Relaxed structures: WMo2Al

In WMo2Al, every W atom was replaced by Ti, Nb or Ru. Each began in the structure of WMo2Al, and the atoms and the lattice relaxed within its symmetry.

TiMo2Al (Ama2), relaxed in r2SCAN:
{"group": "Ama2", "cell": {"a": 5.008, "b": 6.98, "c": 7.062}, "sites": [["Al", "4b", 0.25, 0.2504, 0.875], ["Mo", "4a", 0, 0, 0.621], ["Mo", "4b", 0.25, 0.1295, 0.2503], ["Ti", "4b", 0.25, 0.3703, 0.5047]]}

TiMo2Al (Ama2), relaxed in PBEsol:
{"group": "Ama2", "cell": {"a": 4.977, "b": 6.939, "c": 7.015}, "sites": [["Al", "4b", 0.25, 0.2499, 0.875], ["Mo", "4a", 0, 0, 0.6208], ["Mo", "4b", 0.25, 0.1291, 0.2505], ["Ti", "4b", 0.25, 0.3706, 0.5047]]}

NbMo2Al (Ama2), relaxed in r2SCAN:
{"group": "Ama2", "cell": {"a": 5.034, "b": 7.091, "c": 7.105}, "sites": [["Al", "4b", 0.25, 0.2526, 0.8757], ["Mo", "4a", 0, 0, 0.6245], ["Mo", "4b", 0.25, 0.1253, 0.2501], ["Nb", "4b", 0.25, 0.3735, 0.5007]]}

RuMo2Al (Ama2), relaxed in PBEsol:
{"group": "Ama2", "cell": {"a": 4.854, "b": 6.897, "c": 6.924}, "sites": [["Al", "4b", 0.25, 0.2377, 0.8769], ["Mo", "4a", 0, 0, 0.6191], ["Mo", "4b", 0.25, 0.1178, 0.2519], ["Ru", "4b", 0.25, 0.3687, 0.5032]]}

NbMo2Al (Ama2), held on the lattice of WMo2Al, relaxed in r2SCAN:
{"group": "Ama2", "cell": {"a": 4.933, "b": 7.023, "c": 7.022}, "sites": [["Al", "4b", 0.25, 0.2527, 0.8756], ["Mo", "4a", 0, 0, 0.6246], ["Mo", "4b", 0.25, 0.1252, 0.2502], ["Nb", "4b", 0.25, 0.3738, 0.5006]]}

NbMo2Al (Ama2), held on the lattice of WMo2Al, relaxed in PBEsol:
{"group": "Ama2", "cell": {"a": 4.91, "b": 6.989, "c": 6.99}, "sites": [["Al", "4b", 0.25, 0.2527, 0.8755], ["Mo", "4a", 0, 0, 0.6246], ["Mo", "4b", 0.25, 0.1252, 0.2503], ["Nb", "4b", 0.25, 0.3739, 0.5006]]}
